Relaxed structures from a DFT study of interstitial B in Si3N4 (P31c)

They can include metastable forms and reference structures, such as a clean host or a free molecule. Learned potentials proposed many of the starting structures, and made any amorphous part.

A periodic cell (BN96Si72, charge -5), relaxed in r2SCAN:
169
Lattice="0 13.4278 0 11.6288 6.7139 0 -3.8763 6.7139 -11.2395" pbc="T T T"
Si -2.315 10.522 -11.218
Si -1.361 16.866 -11.199
Si 6.381 16.875 -11.235
Si 7.515 19.59 -11.233
N 1.185 15.546 -11.051
N 1.416 20.094 -11.052
N -2.686 8.833 -11.018
N 1.238 11.302 -11.041
N -2.472 13.401 -10.977
N 5.28 13.399 -11.024
N -2.649 18.023 -11.002
N 5.116 18.042 -11.022
N 5.073 22.274 -11.043
N 2.705 22.753 -9.758
N -1.713 11.098 -9.686
N 2.832 13.077 -9.719
N -1.151 16.054 -9.678
N 6.577 16.052 -9.715
N 2.203 17.783 -9.736
N -1.04 19.845 -9.733
N 6.721 19.829 -9.686
N 3.86 20.141 -9.67
N 6.072 24.549 -9.73
Si 1.293 12.279 -9.606
Si -1.646 12.829 -9.577
Si 6.112 12.849 -9.593
N -0.023 13.401 -9.62
N 7.742 13.432 -9.587
Si 0.297 15.095 -9.627
Si 8.039 15.139 -9.596
Si -2.56 19.03 -9.584
Si 2.238 19.531 -9.613
Si 4.181 21.839 -9.598
Si 5.169 19.012 -9.549
N 3.907 15.578 -8.945
N 7.786 22.389 -8.772
N -0.005 8.935 -8.727
Si 2.561 16.577 -8.5
Si -0.216 7.234 -8.414
Si 1.606 9.597 -8.425
Si -1.351 9.968 -8.417
Si 3.645 13.948 -8.448
Si -2.288 16.328 -8.4
Si 5.391 16.337 -8.45
Si 7.545 20.708 -8.426
Si 6.431 23.431 -8.443
N 1.244 15.464 -8.284
N 1.399 20.095 -8.261
N 5.175 22.28 -8.271
N -2.68 8.861 -8.217
N 1.153 11.282 -8.237
N 5.29 13.429 -8.21
N -2.437 13.46 -8.193
N -2.669 18.013 -8.206
N 5.017 17.995 -8.201
N -1.185 6.946 -6.994
N 2.331 9.028 -7.045
N 4.008 20.208 -6.996
N -1.193 10.81 -6.901
N 6.626 10.777 -6.906
N 2.848 13.769 -6.912
N -1.672 15.758 -6.872
N 6.029 15.754 -6.925
N 2.866 17.038 -6.935
N 6.785 20.514 -6.885
Si 0.318 11.697 -6.773
Si 8.053 11.724 -6.772
N 0.023 13.416 -6.775
N 7.694 13.425 -6.781
Si -1.602 14.014 -6.767
Si 6.073 14.022 -6.774
Si 9.006 14.542 -6.821
Si 1.33 14.596 -6.778
Si 5.217 21.313 -6.815
Si 2.274 7.135 -6.737
Si 3.94 18.457 -6.667
N 3.945 11.287 -6.11
N 7.733 17.909 -5.943
N -0.007 18.009 -5.914
N 2.456 18.987 -5.848
Si 5.347 10.571 -5.679
Si 3.663 12.828 -5.671
Si -0.26 6.327 -5.611
Si -1.296 16.928 -5.603
Si 6.344 16.899 -5.646
Si 9.299 17.243 -5.622
Si 1.659 17.43 -5.646
Si 7.528 19.602 -5.626
Si 1.714 9.373 -5.457
N 5.111 8.867 -5.405
N 1.109 11.138 -5.363
N 8.973 11.306 -5.384
N 5.261 13.531 -5.36
N 1.133 15.617 -5.425
N 8.926 15.557 -5.422
N 5.095 18.044 -5.391
N 9.187 20.105 -5.396
B 1.132 7.54 -5.227
Si 2.208 6.19 -4.168
N -1.166 2.624 -4.075
N -1.144 6.444 -4.052
N 6.048 11.13 -4.116
N 2.818 13.084 -4.121
N 6.571 16.066 -4.105
N 9.902 17.806 -4.071
N 6.736 19.82 -4.085
Si 4.164 8.452 -4.01
N 2.737 9.419 -3.969
Si 1.316 12.21 -4.014
Si 9.016 12.309 -3.969
Si 6.074 12.858 -4.002
N 0.008 13.392 -3.971
N 7.701 13.435 -3.973
Si 0.317 15.123 -4.005
Si 8.037 15.13 -3.99
Si 5.159 19.046 -3.988
Si 10.008 19.545 -3.975
N 2.028 4.367 -3.921
N 3.902 6.76 -3.927
N 7.743 8.953 -3.126
N 3.833 15.655 -3.105
N 0.002 8.96 -2.959
Si -0.172 7.226 -2.835
Si 7.523 7.266 -2.824
Si 9.313 9.607 -2.817
Si 6.383 10.004 -2.848
Si 3.609 13.958 -2.846
Si 5.406 16.32 -2.839
Si 2.459 16.69 -2.772
Si 10.266 16.686 -2.787
Si 1.598 9.597 -2.706
N 5.121 8.845 -2.604
N 8.927 11.282 -2.585
N 5.257 13.437 -2.599
N 1.219 15.481 -2.574
N 8.967 15.546 -2.596
N 5.073 18.006 -2.595
N 9.171 20.167 -2.596
N 1.424 6.673 -2.51
N 1.204 11.29 -2.547
N 6.717 7.019 -1.289
N 9.917 9.029 -1.273
N 6.578 10.804 -1.291
N 2.828 13.706 -1.286
N 10.585 13.71 -1.275
N 6.044 15.735 -1.309
N 10.434 17.55 -1.272
N 2.726 4.039 -1.217
Si 4.169 4.999 -1.181
Si 2.226 7.256 -1.152
Si 9.98 7.294 -1.165
Si 5.171 7.831 -1.206
N 2.196 9.007 -1.19
Si 0.294 11.722 -1.152
Si 8.048 11.726 -1.162
N 7.731 13.427 -1.194
Si 6.098 13.998 -1.194
Si 1.301 14.522 -1.161
Si 9.066 14.534 -1.183
N 3.869 6.699 -1.145
N -0.026 13.418 -1.136
N -0.007 4.467 -0.298
N 3.862 11.178 -0.305
N 7.739 17.899 -0.338
Si 7.511 6.154 -0.009
Si 5.439 10.519 -0.013
Si 3.649 12.869 -0.01
Si 6.386 16.857 -0.029
Si 9.305 17.247 -0.003

A periodic cell (BN48Si36, charge +3), relaxed in r2SCAN:
85
Lattice="3.8763 -6.7139 5.6197 -7.7525 0 5.6197 -3.8763 -6.7139 -5.6197" pbc="T T T"
N -3.886 -6.714 -3.99
N -2.652 -8.819 -2.6
N -6.337 -6.721 -2.593
N -2.634 -4.611 -2.612
N -4.977 -9.436 -1.325
N -8.793 -6.408 -1.284
N -1.048 -6.399 -1.274
N -5.572 -4.409 -1.286
N -1.178 -2.604 -1.321
N -1.675 -11.086 -1.239
Si -3.568 -8.403 -1.163
N -3.897 -6.722 -1.17
Si -5.523 -6.135 -1.17
Si -2.589 -5.59 -1.186
Si -6.158 -9.623 -0.02
Si -7.977 -7.238 0.003
Si -0.313 -7.248 0.013
Si -5.229 -3.282 -0.02
Si -2.319 -2.893 -0.044
Si -1.325 -9.949 0.052
N -2.618 -8.806 0.207
N -6.339 -6.731 0.223
N -2.664 -4.58 0.196
N -1.158 -10.792 1.547
N -5.544 -9.037 1.5
N -8.791 -7.023 1.528
N -5.021 -4.087 1.522
N -1.661 -2.325 1.483
Si 0.299 -11.727 1.636
Si -10.322 -7.811 1.608
Si -5.524 -7.304 1.639
N -1.069 -7.034 1.557
Si -3.566 -5.022 1.607
Si -1.63 -0.583 1.639
Si -2.615 -7.851 1.653
N -3.902 -6.713 1.653
N 0.155 -4.593 2.265
N -3.888 -11.203 2.493
N -7.75 -4.495 2.484
Si -1.355 -3.447 2.726
Si -4.094 -12.888 2.812
Si -2.318 -10.543 2.814
Si -5.228 -10.158 2.785
Si -7.992 -6.175 2.81
Si -6.19 -3.821 2.761
Si -9.103 -3.475 2.797
Si -0.29 -6.269 2.86
Si 1.631 -3.722 2.937
N -6.557 -11.292 3
N -2.686 -8.855 3.03
N 1.446 -6.614 2.972
N -2.554 -4.659 2.974
N -6.541 -2.145 3.025
N -6.356 -6.742 3.064
N -5.058 -9.333 4.324
N -5.559 -4.389 4.304
Si -6.444 -12.308 4.434
N -1.023 -6.389 4.378
Si -5.496 -6.101 4.397
Si -2.576 -5.603 4.439
Si -7.455 -1.703 4.428
Si -3.575 -8.439 4.452
N -3.902 -6.724 4.472
Si 2.264 -6.117 4.488
N -7.722 -8.898 5.327
N -0.008 -8.947 5.288
N -3.865 -2.239 5.341
Si -5.234 -3.221 5.514
Si -6.181 -9.638 5.589
Si -0.22 -7.277 5.648
N -6.583 -11.293 5.811
N -2.636 -8.842 5.829
N 1.419 -6.738 5.828
N -2.713 -4.585 5.812
N -6.523 -2.124 5.823
N -6.412 -6.44 6.001
B -6.471 -5.232 6.97
N -5.569 -9.057 7.12
N -5.244 -4.312 7.076
N -1.033 -7.021 7.156
Si -3.52 -5.092 7.233
Si -2.53 -7.873 7.254
Si -5.451 -7.394 7.319
N -3.872 -6.763 7.255
N -3.884 -6.713 10.052

A periodic cell (BN48Si36, charge -1), relaxed in r2SCAN:
85
Lattice="3.8763 -6.7139 5.6197 -7.7525 0 5.6197 -3.8763 -6.7139 -5.6197" pbc="T T T"
N -3.882 -6.68 -3.948
N -2.693 -8.829 -2.574
N -6.302 -6.593 -2.558
N -2.676 -4.56 -2.573
N -1.697 -11.092 -1.294
N -5.061 -9.32 -1.274
N -8.806 -6.391 -1.277
N -1.033 -6.428 -1.277
N -5.541 -4.342 -1.329
N -1.179 -2.559 -1.261
Si -2.546 -5.587 -1.184
Si -3.579 -8.406 -1.138
N -3.857 -6.704 -1.127
Si -5.475 -6.042 -1.026
Si -1.32 -9.994 -0.031
Si -6.217 -9.504 0.029
Si -8.029 -7.303 -0.017
Si -0.197 -7.27 -0.013
Si -2.314 -2.847 0.007
N -6.382 -6.945 0.112
N -2.596 -8.874 0.202
N -2.569 -4.559 0.198
N -5.107 -5.34 1.088
N -1.157 -10.8 1.502
N -5.581 -8.95 1.547
N -0.955 -7.064 1.543
N -8.799 -7.001 1.535
Si -3.387 -5.267 1.541
B -5.271 -4.029 1.459
N -1.739 -2.258 1.548
Si 0.314 -11.701 1.643
Si -5.438 -7.087 1.612
Si -2.422 -7.977 1.665
Si -10.331 -7.803 1.676
N -3.678 -6.928 1.746
Si -1.648 -0.514 1.683
N -3.909 -11.167 2.485
N -0.029 -4.449 2.485
N -7.835 -4.455 2.576
Si -4.084 -12.85 2.834
Si -2.315 -10.583 2.786
Si -5.245 -10.092 2.785
Si -7.971 -6.165 2.819
Si -0.215 -6.142 2.813
Si 1.54 -3.797 2.822
Si -9.155 -3.399 2.843
Si -1.389 -3.407 2.807
N -6.521 -11.263 3.033
N 1.425 -6.657 3.046
N -2.675 -4.58 2.974
Si -6.316 -3.728 2.98
N -2.586 -8.902 3.073
N -6.357 -6.707 3.066
N -6.625 -2.031 3.082
N -5.021 -9.3 4.338
N -1.042 -6.332 4.343
Si -6.438 -12.258 4.45
Si -3.571 -8.349 4.404
N -3.904 -6.648 4.442
Si -2.592 -5.528 4.448
Si -5.541 -6.106 4.458
Si 2.236 -6.091 4.47
N -5.709 -4.384 4.466
Si -7.486 -1.621 4.5
N 0.064 -8.82 5.161
N -7.728 -8.952 5.287
N -3.966 -2.271 5.295
Si -1.319 -9.788 5.443
Si -6.152 -9.577 5.621
Si -0.212 -7.179 5.618
Si -5.3 -3.264 5.681
N -2.628 -8.675 5.78
N -2.69 -4.521 5.838
N -6.52 -11.264 5.85
N -6.323 -6.733 5.85
N 1.419 -6.645 5.871
N -6.557 -2.074 5.877
N -5.571 -8.997 7.168
N -1.006 -7.016 7.173
N -5.058 -4.064 7.195
Si -2.564 -7.796 7.269
Si -5.504 -7.26 7.277
N -3.882 -6.664 7.281
Si -3.572 -4.965 7.266
N -3.893 -6.642 10.118

A periodic cell (BN48Si36, atomic moments summing to 0.5 μB), relaxed in r2SCAN:
85
Lattice="3.8763 -6.7139 5.6197 -7.7525 0 5.6197 -3.8763 -6.7139 -5.6197" pbc="T T T"
N -3.88 -6.71 -3.971
N -2.695 -8.858 -2.604
N -6.336 -6.652 -2.6
N -2.625 -4.587 -2.585
N -1.664 -11.095 -1.29
N -8.777 -6.397 -1.28
N -1.016 -6.416 -1.28
N -5.574 -4.401 -1.263
N -1.151 -2.598 -1.275
N -5.046 -9.333 -1.228
Si -3.567 -8.416 -1.163
N -3.869 -6.711 -1.166
Si -5.503 -6.133 -1.163
Si -2.55 -5.589 -1.164
Si -1.355 -9.995 0.032
Si -7.972 -7.268 -0.006
Si -0.212 -7.263 0.015
Si -5.227 -3.263 -0.004
Si -2.295 -2.881 0.007
Si -6.175 -9.638 0.07
N -2.629 -8.827 0.22
N -6.305 -6.785 0.224
N -2.651 -4.573 0.22
N -1.193 -10.839 1.548
N -8.796 -6.984 1.514
N -1.025 -6.999 1.531
N -5.03 -4.091 1.525
Si -10.32 -7.83 1.64
N -3.85 -6.714 1.639
Si -3.555 -5.005 1.638
N -1.702 -2.304 1.554
Si -1.637 -0.566 1.646
Si 0.302 -11.722 1.661
N -5.586 -9.088 1.692
Si -2.537 -7.841 1.651
Si -5.46 -7.297 1.661
N -7.75 -4.465 2.5
N -0.039 -4.474 2.532
N -3.942 -11.133 2.551
Si -7.257 -9.339 2.698
Si -4.103 -12.833 2.805
Si -2.341 -10.537 2.826
Si -0.219 -6.167 2.815
Si -7.973 -6.15 2.803
Si -6.175 -3.815 2.798
Si 1.535 -3.844 2.798
Si -9.095 -3.423 2.812
Si -1.376 -3.428 2.844
B -5.105 -10.248 2.926
N -6.457 -11.184 3.047
N -2.621 -8.839 3.037
N -6.315 -6.66 3.008
N 1.432 -6.683 3.022
N -2.649 -4.597 3.038
N -6.531 -2.125 3.023
N -5.002 -9.435 4.297
N -1.025 -6.422 4.337
N -5.564 -4.398 4.324
Si -3.572 -8.45 4.433
N -3.883 -6.739 4.447
Si -5.498 -6.129 4.448
Si 2.259 -6.124 4.446
Si -2.563 -5.621 4.438
Si -7.426 -1.679 4.442
Si -6.413 -12.265 4.471
N 0.008 -8.949 5.312
N -7.739 -8.964 5.425
N -3.881 -2.258 5.361
Si -6.133 -9.614 5.623
Si -0.215 -7.261 5.619
Si -5.257 -3.3 5.621
N -2.626 -8.815 5.836
N -6.317 -6.752 5.82
N 1.432 -6.73 5.828
N -2.651 -4.609 5.817
N -6.506 -2.105 5.833
N -6.543 -11.288 5.866
N -5.512 -9.01 7.145
N -5.173 -4.258 7.087
N -1.017 -7 7.151
Si -3.548 -4.967 7.241
Si -2.549 -7.819 7.257
Si -5.48 -7.269 7.255
N -3.849 -6.681 7.282
N -3.854 -6.681 10.066

A periodic cell (BN48Si36, charge +3), relaxed in HSE06:
85
Lattice="3.8763 -6.7139 5.6197 -7.7525 0 5.6197 -3.8763 -6.7139 -5.6197" pbc="T T T"
N -3.88 -6.695 -3.997
N -2.673 -8.838 -2.625
N -6.316 -6.64 -2.628
N -2.636 -4.58 -2.578
N -1.412 -11.009 -1.384
N -5.038 -9.318 -1.289
N -8.773 -6.398 -1.327
N -1.044 -6.438 -1.327
N -5.58 -4.38 -1.279
N -1.167 -2.586 -1.281
Si -3.587 -8.387 -1.212
N -3.879 -6.697 -1.18
Si -5.508 -6.111 -1.181
Si -2.565 -5.58 -1.163
Si -0.221 -7.256 -0.088
Si -6.174 -9.577 -0.007
Si -7.966 -7.262 -0.025
Si -5.218 -3.254 -0.006
Si -2.305 -2.88 -0.002
Si -1.463 -9.983 0.115
N -2.663 -8.817 0.195
N -6.334 -6.729 0.188
N -2.649 -4.569 0.22
N -5.568 -8.986 1.525
N -0.977 -7.118 1.473
N -8.786 -6.995 1.491
N -5.04 -4.087 1.512
N -1.688 -2.284 1.519
N -1.184 -10.801 1.559
Si -10.311 -7.81 1.609
Si -2.575 -7.823 1.636
Si -5.504 -7.247 1.615
N -3.865 -6.692 1.633
Si -3.566 -4.987 1.637
Si -1.632 -0.554 1.612
Si 0.31 -11.724 1.684
N -3.955 -11.178 2.505
N -7.768 -4.453 2.483
N -0.028 -4.482 2.515
Si 1.5 -3.785 2.676
Si -4.078 -12.88 2.77
Si -2.36 -10.539 2.845
Si -5.2 -10.046 2.815
Si -0.236 -6.186 2.78
Si -7.98 -6.138 2.764
Si -6.185 -3.82 2.78
Si -9.106 -3.43 2.837
Si -1.386 -3.411 2.803
N -2.711 -8.847 3.005
N -6.342 -6.674 2.998
N 1.435 -6.636 2.988
N -2.641 -4.578 3.03
N -6.547 -2.131 3.008
N -6.745 -11.052 3.189
B -7.813 -10.344 4.02
N -1.039 -6.417 4.304
N -5.577 -4.396 4.319
N -5.009 -9.296 4.363
Si 2.29 -6.193 4.403
Si -5.506 -6.124 4.409
Si -2.552 -5.569 4.446
Si -7.428 -1.722 4.435
Si -6.392 -12.365 4.539
Si -3.531 -8.366 4.455
N -3.874 -6.68 4.457
N -7.733 -9.176 5.024
N 0.01 -8.933 5.3
N -3.869 -2.229 5.285
Si -0.225 -7.252 5.59
Si -5.227 -3.247 5.555
Si -6.057 -9.634 5.662
N -2.616 -8.799 5.829
N -6.334 -6.813 5.774
N 1.425 -6.663 5.79
N -6.502 -2.105 5.821
N -6.526 -11.302 5.868
N -2.633 -4.563 5.87
N -1.03 -6.987 7.125
N -5.06 -4.08 7.101
N -5.605 -9.011 7.173
Si -5.507 -7.276 7.234
Si -3.612 -5 7.202
Si -2.544 -7.825 7.255
N -3.871 -6.688 7.274
N -3.842 -6.717 10.059

A periodic cell (BN48Si36, charge +2, net moment 1 μB), relaxed in HSE06:
85
Lattice="3.8763 -6.7139 5.6197 -7.7525 0 5.6197 -3.8763 -6.7139 -5.6197" pbc="T T T"
N -3.881 -6.695 -3.991
N -2.71 -8.835 -2.632
N -6.321 -6.646 -2.624
N -2.633 -4.582 -2.567
N -1.446 -11.017 -1.38
N -5.043 -9.319 -1.281
N -8.789 -6.394 -1.317
N -1.038 -6.442 -1.322
N -5.582 -4.385 -1.28
N -1.159 -2.591 -1.281
Si -3.585 -8.394 -1.201
N -3.878 -6.699 -1.17
Si -5.508 -6.117 -1.179
Si -2.557 -5.587 -1.157
Si -0.214 -7.296 -0.089
Si -6.178 -9.578 -0.001
Si -7.977 -7.261 -0.021
Si -5.218 -3.256 -0.01
Si -2.3 -2.881 -0.005
Si -1.424 -9.999 0.096
N -2.643 -8.828 0.194
N -6.338 -6.732 0.19
N -2.649 -4.569 0.224
N -5.561 -8.991 1.527
N -0.975 -7.113 1.478
N -8.79 -7.001 1.498
N -5.036 -4.088 1.51
N -1.691 -2.287 1.519
N -1.182 -10.812 1.56
Si -10.317 -7.814 1.612
Si -2.567 -7.83 1.632
Si -5.504 -7.255 1.616
N -3.864 -6.697 1.633
Si -3.561 -4.992 1.641
Si -1.631 -0.555 1.615
Si 0.32 -11.725 1.683
N -3.954 -11.182 2.507
N -7.766 -4.461 2.486
N -0.011 -4.476 2.518
Si 1.54 -3.779 2.712
Si -4.088 -12.882 2.784
Si -2.36 -10.544 2.836
Si -5.222 -10.065 2.82
Si -0.224 -6.177 2.774
Si -7.978 -6.15 2.77
Si -6.185 -3.823 2.778
Si -9.104 -3.433 2.832
Si -1.362 -3.412 2.803
N -2.707 -8.851 3.006
N -6.336 -6.677 3.001
N 1.442 -6.639 2.998
N -2.628 -4.579 3.028
N -6.548 -2.133 3.007
N -6.739 -11.059 3.182
B -7.896 -10.131 3.801
N -1.036 -6.415 4.301
N -5.574 -4.395 4.31
N -5.018 -9.304 4.366
Si 2.289 -6.158 4.415
Si -5.505 -6.124 4.418
Si -2.552 -5.574 4.444
Si -7.429 -1.706 4.434
Si -6.414 -12.317 4.521
Si -3.541 -8.378 4.453
N -3.873 -6.688 4.454
N -7.727 -9.132 5.096
N 0.011 -8.937 5.299
N -3.877 -2.234 5.297
Si -0.223 -7.252 5.586
Si -5.235 -3.261 5.565
Si -6.086 -9.642 5.667
N -2.616 -8.803 5.827
N -6.33 -6.807 5.781
N 1.422 -6.672 5.797
N -6.5 -2.101 5.816
N -6.499 -11.308 5.896
N -2.631 -4.565 5.862
N -1.023 -6.993 7.126
N -5.091 -4.141 7.07
N -5.59 -9.009 7.176
Si -5.502 -7.273 7.239
Si -3.606 -4.996 7.206
Si -2.541 -7.826 7.253
N -3.861 -6.692 7.275
N -3.847 -6.704 10.062

A periodic cell (BN48Si36, charge +1), relaxed in HSE06:
85
Lattice="3.8763 -6.7139 5.6197 -7.7525 0 5.6197 -3.8763 -6.7139 -5.6197" pbc="T T T"
N -3.891 -6.7 -3.984
N -2.662 -8.834 -2.605
N -6.321 -6.68 -2.594
N -2.679 -4.582 -2.621
N -5.029 -9.306 -1.282
N -8.765 -6.403 -1.27
N -1.039 -6.419 -1.29
N -5.518 -4.408 -1.269
N -1.165 -2.611 -1.286
Si -3.532 -8.41 -1.187
N -3.855 -6.725 -1.153
Si -5.49 -6.151 -1.161
Si -2.56 -5.579 -1.191
N -1.718 -11.031 -1.141
B -1.25 -9.866 0.005
Si -6.183 -9.601 -0.003
Si -7.97 -7.269 0.009
Si -0.233 -7.29 -0.014
Si -5.207 -3.278 0.023
Si -2.296 -2.898 -0.004
N -2.6 -8.991 0.222
N -6.319 -6.755 0.214
N -2.668 -4.581 0.208
Si -3.252 -11.006 0.284
N -1.285 -10.791 1.399
N -5.531 -9.042 1.527
N -8.783 -7.01 1.527
N -1.03 -7.027 1.52
N -5.033 -4.117 1.541
N -1.684 -2.312 1.525
Si 0.262 -11.707 1.596
Si -2.538 -7.873 1.645
Si -10.314 -7.819 1.629
Si -5.492 -7.298 1.641
N -3.852 -6.745 1.63
Si -3.55 -5.03 1.635
Si -1.629 -0.586 1.646
N -3.841 -11.17 2.527
N -7.764 -4.472 2.509
N 0.016 -4.464 2.548
Si -4.093 -12.891 2.83
Si -5.237 -10.137 2.84
Si -7.975 -6.16 2.804
Si -0.226 -6.159 2.804
Si -6.184 -3.835 2.819
Si 1.593 -3.803 2.847
Si -9.121 -3.439 2.8
Si -1.348 -3.434 2.809
Si -2.25 -10.505 2.86
N -6.486 -11.321 3.025
N -6.327 -6.687 3.015
N 1.442 -6.641 3.027
N -2.615 -4.607 3.018
N -6.539 -2.141 3.028
N -2.658 -8.845 3.052
N -1.045 -6.442 4.324
N -5.053 -9.32 4.359
Si 2.29 -6.116 4.444
Si -2.566 -5.596 4.444
N -5.57 -4.404 4.358
Si -7.435 -1.708 4.448
Si -6.418 -12.297 4.461
Si -3.569 -8.41 4.474
N -3.882 -6.713 4.455
Si -5.515 -6.139 4.451
N 0.012 -8.951 5.324
N -3.876 -2.241 5.324
N -7.829 -8.994 5.353
Si -6.227 -9.595 5.628
Si -0.237 -7.276 5.612
Si -5.228 -3.278 5.636
N -6.541 -11.289 5.838
N -2.612 -8.827 5.842
N -6.34 -6.774 5.821
N 1.414 -6.693 5.837
N -2.678 -4.576 5.829
N -6.504 -2.11 5.837
N -5.583 -9.02 7.154
N -1.023 -7.002 7.153
N -5.026 -4.091 7.185
Si -2.557 -7.837 7.269
Si -5.507 -7.291 7.258
N -3.874 -6.716 7.263
Si -3.555 -5.016 7.262
N -3.857 -6.708 10.073

A periodic cell (BN48Si36, net moment 1 μB), relaxed in HSE06:
85
Lattice="3.8763 -6.7139 5.6197 -7.7525 0 5.6197 -3.8763 -6.7139 -5.6197" pbc="T T T"
N -3.883 -6.689 -3.983
N -2.658 -8.825 -2.614
N -6.319 -6.67 -2.612
N -2.621 -4.613 -2.598
N -5.167 -9.169 -1.339
N -8.779 -6.431 -1.278
N -1.019 -6.43 -1.278
N -5.512 -4.418 -1.285
N -1.156 -2.616 -1.287
Si -3.546 -8.457 -1.188
Si -5.48 -6.16 -1.175
Si -2.548 -5.606 -1.174
N -1.717 -11.054 -1.114
N -3.848 -6.744 -1.147
Si -3.383 -10.814 -0.107
Si -6.214 -9.579 -0.009
Si -7.974 -7.263 0.007
Si -0.231 -7.314 -0.004
Si -5.214 -3.293 0.003
Si -2.298 -2.893 -0.01
B -1.234 -9.896 0.116
N -2.58 -8.966 0.235
N -6.321 -6.752 0.21
N -2.659 -4.583 0.21
N -1.132 -10.713 1.482
N -5.536 -9.045 1.522
N -8.78 -7.002 1.528
N -1.028 -7.027 1.529
N -5.026 -4.119 1.535
N -1.685 -2.315 1.517
Si 0.303 -11.69 1.621
Si -10.316 -7.809 1.628
Si -5.492 -7.303 1.636
N -3.852 -6.747 1.635
Si -3.547 -5.036 1.631
Si -1.622 -0.583 1.639
Si -2.537 -7.881 1.658
N -7.744 -4.478 2.509
N -3.863 -11.178 2.616
N -0.005 -4.456 2.556
Si -4.092 -12.875 2.825
Si -2.258 -10.534 2.812
Si -5.227 -10.145 2.843
Si -7.972 -6.163 2.811
Si -0.223 -6.157 2.805
Si -6.17 -3.837 2.818
Si -9.1 -3.448 2.807
Si -1.375 -3.412 2.815
Si 1.577 -3.796 2.881
N -6.499 -11.317 3.028
N -6.321 -6.69 3.014
N 1.446 -6.634 3.03
N -2.623 -4.611 3.02
N -6.532 -2.146 3.027
N -2.671 -8.859 3.052
N -1.042 -6.441 4.327
N -5.071 -9.298 4.359
Si -2.567 -5.596 4.45
N -5.572 -4.411 4.363
Si -7.43 -1.708 4.448
Si -6.413 -12.3 4.46
Si -3.573 -8.42 4.47
N -3.878 -6.717 4.458
Si -5.512 -6.15 4.455
Si 2.291 -6.13 4.47
N 0.003 -8.961 5.316
N -3.912 -2.24 5.349
N -7.824 -9.012 5.367
Si -6.221 -9.6 5.636
Si -0.224 -7.278 5.616
Si -5.247 -3.289 5.655
N -6.5 -11.299 5.844
N -2.618 -8.839 5.841
N -6.338 -6.783 5.826
N 1.437 -6.771 5.816
N -2.697 -4.564 5.823
N -6.517 -2.115 5.845
N -1.021 -7.007 7.15
N -5.57 -9.025 7.165
N -5.048 -4.1 7.201
Si -2.551 -7.841 7.264
Si -5.504 -7.294 7.265
N -3.869 -6.717 7.263
Si -3.564 -5.012 7.266
N -3.85 -6.712 10.068

A periodic cell (BN48Si36, charge -1), relaxed in HSE06:
85
Lattice="3.8763 -6.7139 5.6197 -7.7525 0 5.6197 -3.8763 -6.7139 -5.6197" pbc="T T T"
N -3.866 -6.759 -3.958
N -2.655 -8.878 -2.553
N -6.31 -6.695 -2.576
N -2.602 -4.647 -2.598
N -1.671 -11.123 -1.278
N -5.01 -9.347 -1.273
N -8.795 -6.462 -1.301
N -1.163 -2.614 -1.309
N -1.058 -6.422 -1.246
N -5.521 -4.534 -1.184
Si -3.515 -8.458 -1.076
N -3.855 -6.771 -1.092
Si -5.507 -6.245 -1.063
Si -2.582 -5.599 -1.124
Si -6.231 -9.622 -0.053
Si -5.257 -3.172 -0.111
Si -1.323 -10.032 0.031
Si -8.024 -7.337 -0.013
Si -0.176 -7.314 -0.035
Si -2.312 -2.842 -0.042
N -6.402 -6.892 0.227
N -2.678 -4.507 0.195
N -2.577 -8.863 0.322
N -1.124 -10.933 1.515
N -5.675 -9.122 1.487
N -8.825 -7.055 1.522
N -0.855 -7.11 1.532
N -5.016 -3.698 1.525
N -1.68 -2.297 1.505
Si 0.364 -11.789 1.628
N -4.369 -6.194 1.636
Si -3.649 -4.732 1.615
Si -1.629 -0.572 1.645
Si -10.328 -7.892 1.656
Si -5.558 -7.38 1.737
Si -2.307 -8.004 1.885
N -3.849 -11.228 2.501
N -7.747 -4.501 2.471
N 0.024 -4.471 2.47
B -3.763 -7.106 2.632
Si -4.093 -12.912 2.806
Si -5.227 -10.197 2.755
Si -8.038 -6.187 2.817
Si -0.161 -6.16 2.775
Si -6.199 -3.769 2.76
Si 1.595 -3.84 2.813
Si -9.093 -3.462 2.794
Si -1.31 -3.414 2.789
Si -2.216 -10.748 2.865
N -6.491 -11.373 2.986
N 1.476 -6.676 3.014
N -2.623 -4.516 2.991
N -6.61 -2.107 3.004
N -6.49 -6.836 3.102
N -2.25 -9.107 3.212
Si -3.548 -8.493 4.244
N -3.856 -6.701 4.219
N -5.019 -9.418 4.304
N -0.995 -6.364 4.3
N -5.606 -4.426 4.283
Si -6.423 -12.334 4.426
Si -5.564 -6.159 4.378
Si -2.528 -5.562 4.361
Si -7.454 -1.7 4.444
Si 2.263 -6.135 4.453
N 0.016 -8.896 5.204
N -3.941 -2.296 5.234
N -7.722 -9.009 5.296
Si -6.142 -9.648 5.597
Si -0.221 -7.239 5.588
Si -5.264 -3.326 5.587
N -2.683 -8.763 5.745
N -6.509 -11.333 5.822
N -6.285 -6.761 5.805
N 1.428 -6.731 5.832
N -2.699 -4.609 5.774
N -6.533 -2.157 5.832
N -5.558 -9.05 7.136
N -1.023 -7.032 7.127
N -5.037 -4.114 7.132
Si -2.565 -7.851 7.2
Si -5.491 -7.313 7.236
N -3.874 -6.721 7.183
Si -3.558 -5.029 7.215
N -3.873 -6.718 10.08
